Relaxed structures: Bi3Te2Se

One point defect at a time was put into Bi3Te2Se: Se vacancy (site 2 of 2); Se-on-Te antisite (site 4 of 4); Se-on-Bi antisite (site 6 of 6). The perfect cell has 36 atoms. Its lattice was held, and the atoms relaxed.

Bi3Te2Se (P3m1), relaxed in PBE+D3(BJ) (Quantum ESPRESSO):
{"group": "P3m1", "cell": {"a": 4.357, "c": 23.258}, "sites": [["Bi", "1a", 0, 0, 0.1221], ["Bi", "1a", 0, 0, 0.8843], ["Bi", "1b", "1/3", "2/3", 0.2967], ["Bi", "1b", "1/3", "2/3", 0.5299], ["Bi", "1c", "2/3", "1/3", 0.4559], ["Bi", "1c", "2/3", "1/3", 0.71], ["Se", "1a", 0, 0, 0.3614], ["Se", "1c", "2/3", "1/3", 0.9479], ["Te", "1a", 0, 0, 0.6342], ["Te", "1b", "1/3", "2/3", 0.0475], ["Te", "1b", "1/3", "2/3", 0.7982], ["Te", "1c", "2/3", "1/3", 0.2119]]}

A neutral Se vacancy (site 2 of 2) in Bi3Te2Se (P3m1), 36-atom cell, relaxed in PBE+D3(BJ) (Quantum ESPRESSO):
{"group": "P31m", "cell": {"a": 7.546, "c": 23.258}, "sites": [["Bi", "1a", 0, 0, 0.1158], ["Bi", "1a", 0, 0, 0.8709], ["Bi", "2b", "1/3", "2/3", 0.1164], ["Bi", "2b", "1/3", "2/3", 0.8761], ["Bi", "3c", 0, 0.3309, 0.5486], ["Bi", "3c", 0, 0.3342, 0.2913], ["Bi", "3c", 0, 0.6637, 0.4741], ["Bi", "3c", 0, 0.6898, 0.6994], ["Se", "2b", "1/3", "2/3", 0.6405], ["Se", "3c", 0, 0.3349, 0.0527], ["Te", "1a", 0, 0, 0.3659], ["Te", "2b", "1/3", "2/3", 0.3678], ["Te", "3c", 0, 0.341, 0.7842], ["Te", "3c", 0, 0.6681, 0.2027], ["Te", "3c", 0, 0.6694, 0.9492]]}

A neutral Se-on-Te antisite (site 4 of 4) in Bi3Te2Se (P3m1), 36-atom cell, relaxed in PBE+D3(BJ) (Quantum ESPRESSO):
{"group": "P31m", "cell": {"a": 7.546, "c": 23.258}, "sites": [["Bi", "1a", 0, 0, 0.2897], ["Bi", "1a", 0, 0, 0.5455], ["Bi", "2b", "1/3", "2/3", 0.2897], ["Bi", "2b", "1/3", "2/3", 0.5455], ["Bi", "3c", 0, 0.3246, 0.7064], ["Bi", "3c", 0, 0.3332, 0.4714], ["Bi", "3c", 0, 0.6671, 0.1148], ["Bi", "3c", 0, 0.6734, 0.875], ["Se", "1a", 0, 0, 0.0509], ["Se", "1a", 0, 0, 0.7872], ["Se", "2b", "1/3", "2/3", 0.0512], ["Se", "3c", 0, 0.6595, 0.6415], ["Te", "2b", "1/3", "2/3", 0.7885], ["Te", "3c", 0, 0.3335, 0.2013], ["Te", "3c", 0, 0.3393, 0.9496], ["Te", "3c", 0, 0.6668, 0.3656]]}

A neutral Se-on-Bi antisite (site 6 of 6) in Bi3Te2Se (P3m1), 36-atom cell, relaxed in PBE+D3(BJ) (Quantum ESPRESSO):
{"group": "P31m", "cell": {"a": 7.546, "c": 23.258}, "sites": [["Bi", "1a", 0, 0, 0.2917], ["Bi", "2b", "1/3", "2/3", 0.2908], ["Bi", "2b", "1/3", "2/3", 0.5466], ["Bi", "3c", 0, 0.3287, 0.4709], ["Bi", "3c", 0, 0.3342, 0.7017], ["Bi", "3c", 0, 0.6662, 0.1165], ["Bi", "3c", 0, 0.6667, 0.8769], ["Se", "1a", 0, 0, 0.0543], ["Se", "1a", 0, 0, 0.5301], ["Se", "2b", "1/3", "2/3", 0.0541], ["Se", "3c", 0, 0.6663, 0.637], ["Te", "1a", 0, 0, 0.7866], ["Te", "2b", "1/3", "2/3", 0.7867], ["Te", "3c", 0, 0.3316, 0.2046], ["Te", "3c", 0, 0.3337, 0.9514], ["Te", "3c", 0, 0.663, 0.3678]]}
